Relaxed structures: ZnSiN2

Hydrostatic pressure was applied to ZnSiN2. The atoms and the lattice relaxed at each pressure.

ZnSiN2 (R3m), at 2.5 GPa, relaxed in r2SCAN (VASP):
{"group": "R3m", "cell": {"a": 3.042, "c": 15.49}, "sites": [["N", "3a", 0, 0, 0.3873], ["N", "3a", 0, 0, 0.8673], ["Si", "3a", 0, 0, 0.4931], ["Zn", "3a", 0, 0, 0.0023]]}

ZnSiN2 (R3m), at 2.5 GPa, relaxed in PBEsol (Quantum ESPRESSO):
{"group": "R3m", "cell": {"a": 3.043, "c": 15.416}, "sites": [["N", "3a", 0, 0, 0.3865], ["N", "3a", 0, 0, 0.8678], ["Si", "3a", 0, 0, 0.4935], ["Zn", "3a", 0, 0, 0.0023]]}
